Relaxed structures: MgCdZnO3

The Zn and Cd atoms of MgCdZnO3 were arranged in different patterns on the sites that they share. All patterns used one cell of 24 atoms with 8 of these sites, and the atoms and the lattice relaxed.

MgCdZnO3 (Cm), Cm order with 50% unlike pairs, relaxed in PBEsol (VASP):
{"group": "Cm", "cell": {"a": 12.329, "b": 3.349, "c": 7.983, "beta": 105.19}, "sites": [["Cd", "2a", 0.2247, 0, 0.4398], ["Cd", "2a", 0.3942, 0.5, 0.7821], ["Mg", "2a", 0.1077, 0.5, 0.7249], ["Mg", "2a", 0.2731, 0, 0.0593], ["O", "2a", 0.0229, 0, 0.6384], ["O", "2a", 0.064, 0, 0.2437], ["O", "2a", 0.1789, 0.5, 0.985], ["O", "2a", 0.2278, 0.5, 0.6105], ["O", "2a", 0.3601, 0, 0.3101], ["O", "2a", 0.4021, 0, 0.9563], ["Zn", "2a", 0.0551, 0.5, 0.108], ["Zn", "2a", 0.4503, 0.5, 0.3813]]}

MgCdZnO3 (P1), Cm order with 56% unlike pairs, relaxed in PBEsol (VASP):
24
Lattice="-6.1498 1.6762 -0.0593 -0.0002 6.704 -0.0002 1.9478 3.3521 -7.6528" pbc="T T T"
Mg -1.008 5.028 -7.21
Mg -1.008 8.38 -7.21
Zn -3.652 6.705 -6.914
Zn -3.652 10.057 -6.914
O -3.645 5.029 -5.837
O -3.645 8.381 -5.837
O -0.691 5.028 -5.278
O -0.691 8.38 -5.278
Cd 0.568 3.352 -4.728
Cd 0.568 6.704 -4.728
Zn -2.382 5.028 -4.301
Zn -2.382 8.38 -4.301
O -2.551 3.352 -3.233
O -2.551 6.704 -3.233
O -5.13 5.028 -2.634
O -5.13 8.38 -2.635
Mg -4.219 3.352 -2.155
Mg -4.219 6.704 -2.155
Cd -0.986 3.352 -1.684
Cd -0.986 6.704 -1.684
O -1.094 1.676 -0.283
O -1.095 5.028 -0.283
O -3.833 3.352 -0.214
O -3.833 6.704 -0.214

MgCdZnO3 (P1), P1 order with 53% unlike pairs, relaxed in PBEsol (VASP):
24
Lattice="-6.1492 1.6844 0.0242 -0.0002 6.7366 0.0166 2.0466 3.3491 -7.6716" pbc="T T T"
Mg -0.843 5.038 -7.171
Mg -0.864 8.395 -7.212
Zn -3.61 6.697 -6.809
Cd -3.653 10.126 -6.74
O -3.883 8.259 -5.669
O -3.757 5.188 -5.548
O -0.278 8.424 -5.281
O -0.499 5.035 -5.182
Zn 0.607 3.411 -4.687
Zn 0.573 6.681 -4.688
Cd -2.232 8.407 -4.268
Zn -2.27 5.065 -4.247
O -2.544 3.477 -3.135
O -2.493 6.617 -3.092
O -5.134 5.051 -2.707
O -5.076 8.412 -2.719
Mg -4.222 3.38 -2.127
Mg -4.191 6.713 -2.13
Cd -0.908 3.324 -1.717
Cd -0.855 6.748 -1.696
O -1.209 5.03 -0.457
O -1.091 1.664 -0.321
O -3.775 6.75 -0.16
O -3.897 3.356 -0.11
